Relaxed structures: HfIr2Ga

Biaxial strain was applied to HfIr2Ga in the (001) plane. Positive strain is tensile. The atoms and the rest of the lattice relaxed, so that the only stress is the imposed one.

HfIr2Ga (I4/mmm), relaxed in r2SCAN+D3(BJ) (our DFT code):
{"group": "I4/mmm", "cell": {"a": 4.171, "c": 7.076}, "sites": [["Ga", "2b", 0, 0, 0.5], ["Hf", "2a", 0, 0, 0], ["Ir", "4d", 0, 0.5, 0.25]]}

HfIr2Ga (I4/mmm), relaxed in TM (VASP):
{"group": "I4/mmm", "cell": {"a": 4.164, "c": 7.09}, "sites": [["Ga", "2b", 0, 0, 0.5], ["Hf", "2a", 0, 0, 0], ["Ir", "4d", 0, 0.5, 0.25]]}

HfIr2Ga (I4/mmm), relaxed in HSE03+SOC (our DFT code):
{"group": "I4/mmm", "cell": {"a": 4.188, "c": 7.096}, "sites": [["Ga", "2b", 0, 0, 0.5], ["Hf", "2a", 0, 0, 0], ["Ir", "4d", 0, 0.5, 0.25]]}

HfIr2Ga (I4/mmm), relaxed in vdW-DF-cx (SIESTA):
{"group": "I4/mmm", "cell": {"a": 4.187, "c": 7.121}, "sites": [["Ga", "2b", 0, 0, 0.5], ["Hf", "2a", 0, 0, 0], ["Ir", "4d", 0, 0.5, 0.25]]}

HfIr2Ga (I4/mmm), -0.8% biaxial strain in the (001) plane, relaxed in r2SCAN (our DFT code):
{"group": "I4/mmm", "cell": {"a": 4.155, "c": 7.162}, "sites": [["Ga", "2b", 0, 0, 0.5], ["Hf", "2a", 0, 0, 0], ["Ir", "4d", 0, 0.5, 0.25]]}

HfIr2Ga (I4/mmm), -0.8% biaxial strain in the (001) plane, relaxed in PBEsol (our DFT code):
{"group": "I4/mmm", "cell": {"a": 4.127, "c": 7.17}, "sites": [["Ga", "2b", 0, 0, 0.5], ["Hf", "2a", 0, 0, 0], ["Ir", "4d", 0, 0.5, 0.25]]}

HfIr2Ga (I4/mmm), -0.8% biaxial strain in the (001) plane, relaxed in LDA (GPAW):
{"group": "I4/mmm", "cell": {"a": 4.095, "c": 7.126}, "sites": [["Ga", "2b", 0, 0, 0.5], ["Hf", "2a", 0, 0, 0], ["Ir", "4d", 0, 0.5, 0.25]]}

HfIr2Ga (I4/mmm), -0.8% biaxial strain in the (001) plane, relaxed in r2SCAN+D3(BJ) (our DFT code):
{"group": "I4/mmm", "cell": {"a": 4.138, "c": 7.134}, "sites": [["Ga", "2b", 0, 0, 0.5], ["Hf", "2a", 0, 0, 0], ["Ir", "4d", 0, 0.5, 0.25]]}

HfIr2Ga (I4/mmm), -0.8% biaxial strain in the (001) plane, relaxed in TM (VASP):
{"group": "I4/mmm", "cell": {"a": 4.128, "c": 7.155}, "sites": [["Ga", "2b", 0, 0, 0.5], ["Hf", "2a", 0, 0, 0], ["Ir", "4d", 0, 0.5, 0.25]]}

HfIr2Ga (I4/mmm), -0.8% biaxial strain in the (001) plane, relaxed in HSE03+SOC (our DFT code):
{"group": "I4/mmm", "cell": {"a": 4.155, "c": 7.154}, "sites": [["Ga", "2b", 0, 0, 0.5], ["Hf", "2a", 0, 0, 0], ["Ir", "4d", 0, 0.5, 0.25]]}

HfIr2Ga (I4/mmm), -0.8% biaxial strain in the (001) plane, relaxed in HSE06 (our DFT code):
{"group": "I4/mmm", "cell": {"a": 4.16, "c": 7.124}, "sites": [["Ga", "2b", 0, 0, 0.5], ["Hf", "2a", 0, 0, 0], ["Ir", "4d", 0, 0.5, 0.25]]}

HfIr2Ga (I4/mmm), -1.6% biaxial strain in the (001) plane, relaxed in r2SCAN (our DFT code):
{"group": "I4/mmm", "cell": {"a": 4.121, "c": 7.225}, "sites": [["Ga", "2b", 0, 0, 0.5], ["Hf", "2a", 0, 0, 0], ["Ir", "4d", 0, 0.5, 0.25]]}

HfIr2Ga (I4/mmm), -1.6% biaxial strain in the (001) plane, relaxed in PBEsol (our DFT code):
{"group": "I4/mmm", "cell": {"a": 4.094, "c": 7.237}, "sites": [["Ga", "2b", 0, 0, 0.5], ["Hf", "2a", 0, 0, 0], ["Ir", "4d", 0, 0.5, 0.25]]}

HfIr2Ga (I4/mmm), -1.6% biaxial strain in the (001) plane, relaxed in LDA (GPAW):
{"group": "I4/mmm", "cell": {"a": 4.062, "c": 7.195}, "sites": [["Ga", "2b", 0, 0, 0.5], ["Hf", "2a", 0, 0, 0], ["Ir", "4d", 0, 0.5, 0.25]]}

HfIr2Ga (I4/mmm), -1.6% biaxial strain in the (001) plane, relaxed in r2SCAN+D3(BJ) (our DFT code):
{"group": "I4/mmm", "cell": {"a": 4.105, "c": 7.197}, "sites": [["Ga", "2b", 0, 0, 0.5], ["Hf", "2a", 0, 0, 0], ["Ir", "4d", 0, 0.5, 0.25]]}

HfIr2Ga (I4/mmm), -1.6% biaxial strain in the (001) plane, relaxed in TM (VASP):
{"group": "I4/mmm", "cell": {"a": 4.095, "c": 7.219}, "sites": [["Ga", "2b", 0, 0, 0.5], ["Hf", "2a", 0, 0, 0], ["Ir", "4d", 0, 0.5, 0.25]]}

HfIr2Ga (I4/mmm), -1.6% biaxial strain in the (001) plane, relaxed in HSE03+SOC (our DFT code):
{"group": "I4/mmm", "cell": {"a": 4.121, "c": 7.213}, "sites": [["Ga", "2b", 0, 0, 0.5], ["Hf", "2a", 0, 0, 0], ["Ir", "4d", 0, 0.5, 0.25]]}

HfIr2Ga (I4/mmm), -1.6% biaxial strain in the (001) plane, relaxed in HSE06 (our DFT code):
{"group": "I4/mmm", "cell": {"a": 4.126, "c": 7.182}, "sites": [["Ga", "2b", 0, 0, 0.5], ["Hf", "2a", 0, 0, 0], ["Ir", "4d", 0, 0.5, 0.25]]}

HfIr2Ga (I4/mmm), -2.4% biaxial strain in the (001) plane, relaxed in r2SCAN (our DFT code):
{"group": "I4/mmm", "cell": {"a": 4.088, "c": 7.292}, "sites": [["Ga", "2b", 0, 0, 0.5], ["Hf", "2a", 0, 0, 0], ["Ir", "4d", 0, 0.5, 0.25]]}

HfIr2Ga (I4/mmm), -2.4% biaxial strain in the (001) plane, relaxed in PBEsol (our DFT code):
{"group": "I4/mmm", "cell": {"a": 4.061, "c": 7.308}, "sites": [["Ga", "2b", 0, 0, 0.5], ["Hf", "2a", 0, 0, 0], ["Ir", "4d", 0, 0.5, 0.25]]}

HfIr2Ga (I4/mmm), -2.4% biaxial strain in the (001) plane, relaxed in LDA (GPAW):
{"group": "I4/mmm", "cell": {"a": 4.029, "c": 7.267}, "sites": [["Ga", "2b", 0, 0, 0.5], ["Hf", "2a", 0, 0, 0], ["Ir", "4d", 0, 0.5, 0.25]]}

HfIr2Ga (I4/mmm), -2.4% biaxial strain in the (001) plane, relaxed in r2SCAN+D3(BJ) (our DFT code):
{"group": "I4/mmm", "cell": {"a": 4.071, "c": 7.264}, "sites": [["Ga", "2b", 0, 0, 0.5], ["Hf", "2a", 0, 0, 0], ["Ir", "4d", 0, 0.5, 0.25]]}

HfIr2Ga (I4/mmm), -2.4% biaxial strain in the (001) plane, relaxed in TM (VASP):
{"group": "I4/mmm", "cell": {"a": 4.062, "c": 7.302}, "sites": [["Ga", "2b", 0, 0, 0.5], ["Hf", "2a", 0, 0, 0], ["Ir", "4d", 0, 0.5, 0.25]]}

HfIr2Ga (I4/mmm), -2.4% biaxial strain in the (001) plane, relaxed in HSE03+SOC (our DFT code):
{"group": "I4/mmm", "cell": {"a": 4.088, "c": 7.277}, "sites": [["Ga", "2b", 0, 0, 0.5], ["Hf", "2a", 0, 0, 0], ["Ir", "4d", 0, 0.5, 0.25]]}

HfIr2Ga (I4/mmm), -2.4% biaxial strain in the (001) plane, relaxed in HSE06 (our DFT code):
{"group": "I4/mmm", "cell": {"a": 4.092, "c": 7.243}, "sites": [["Ga", "2b", 0, 0, 0.5], ["Hf", "2a", 0, 0, 0], ["Ir", "4d", 0, 0.5, 0.25]]}

HfIr2Ga (I4/mmm), -2.4% biaxial strain in the (001) plane, relaxed in vdW-DF-cx (SIESTA):
{"group": "I4/mmm", "cell": {"a": 4.086, "c": 7.326}, "sites": [["Ga", "2b", 0, 0, 0.5], ["Hf", "2a", 0, 0, 0], ["Ir", "4d", 0, 0.5, 0.25]]}

HfIr2Ga (I4/mmm), -2.4% biaxial strain in the (001) plane, other dimensions held, relaxed in r2SCAN (our DFT code):
{"group": "I4/mmm", "cell": {"a": 4.088, "c": 7.104}, "sites": [["Ga", "2b", 0, 0, 0.5], ["Hf", "2a", 0, 0, 0], ["Ir", "4d", 0, 0.5, 0.25]]}

HfIr2Ga (I4/mmm), -2.4% biaxial strain in the (001) plane, other dimensions held, relaxed in PBEsol (our DFT code):
{"group": "I4/mmm", "cell": {"a": 4.061, "c": 7.108}, "sites": [["Ga", "2b", 0, 0, 0.5], ["Hf", "2a", 0, 0, 0], ["Ir", "4d", 0, 0.5, 0.25]]}

HfIr2Ga (I4/mmm), -2.4% biaxial strain in the (001) plane, other dimensions held, relaxed in LDA (GPAW):
{"group": "I4/mmm", "cell": {"a": 4.029, "c": 7.063}, "sites": [["Ga", "2b", 0, 0, 0.5], ["Hf", "2a", 0, 0, 0], ["Ir", "4d", 0, 0.5, 0.25]]}

HfIr2Ga (I4/mmm), -2.4% biaxial strain in the (001) plane, other dimensions held, relaxed in r2SCAN+D3(BJ) (our DFT code):
{"group": "I4/mmm", "cell": {"a": 4.071, "c": 7.075}, "sites": [["Ga", "2b", 0, 0, 0.5], ["Hf", "2a", 0, 0, 0], ["Ir", "4d", 0, 0.5, 0.25]]}

HfIr2Ga (I4/mmm), -2.4% biaxial strain in the (001) plane, other dimensions held, relaxed in TM (VASP):
{"group": "I4/mmm", "cell": {"a": 4.062, "c": 7.094}, "sites": [["Ga", "2b", 0, 0, 0.5], ["Hf", "2a", 0, 0, 0], ["Ir", "4d", 0, 0.5, 0.25]]}

HfIr2Ga (I4/mmm), -2.4% biaxial strain in the (001) plane, other dimensions held, relaxed in HSE03+SOC (our DFT code):
{"group": "I4/mmm", "cell": {"a": 4.088, "c": 7.096}, "sites": [["Ga", "2b", 0, 0, 0.5], ["Hf", "2a", 0, 0, 0], ["Ir", "4d", 0, 0.5, 0.25]]}

HfIr2Ga (I4/mmm), -2.4% biaxial strain in the (001) plane, other dimensions held, relaxed in HSE06 (our DFT code):
{"group": "I4/mmm", "cell": {"a": 4.092, "c": 7.067}, "sites": [["Ga", "2b", 0, 0, 0.5], ["Hf", "2a", 0, 0, 0], ["Ir", "4d", 0, 0.5, 0.25]]}
